Relaxed structures: In2Au2O3S3

In In2Au2O3S3, every S atom was replaced by Se or Te. Each began in the structure of In2Au2O3S3, and the atoms and the lattice relaxed within its symmetry.

In2Au2O3S3 (C2), relaxed in PBEsol (VASP):
{"group": "C2", "cell": {"a": 13.13, "b": 4.061, "c": 8.332, "beta": 127.49}, "sites": [["Au", "4c", 0.0632, 0.1759, 0.2508], ["In", "4c", 0.1993, 0.5512, 0.0943], ["O", "2a", 0, 0.4729, 0], ["O", "4c", 0.1892, 0.0435, 0.0183], ["S", "2b", 0, 0.6067, 0.5], ["S", "4c", 0.1456, 0.8717, 0.527]]}

In2Au2O3Se3 (C2), held on the lattice of In2Au2O3S3, relaxed in PBEsol (VASP):
{"group": "C2", "cell": {"a": 13.13, "b": 4.061, "c": 8.332, "beta": 127.5}, "sites": [["Au", "4c", 0.0587, 0.1819, 0.2432], ["In", "4c", 0.1971, 0.5846, 0.0909], ["O", "2a", 0, 0.5062, 0], ["O", "4c", 0.1829, 0.0744, 0.0057], ["Se", "2b", 0, 0.5039, 0.5], ["Se", "4c", 0.1635, 0.8361, 0.53]]}
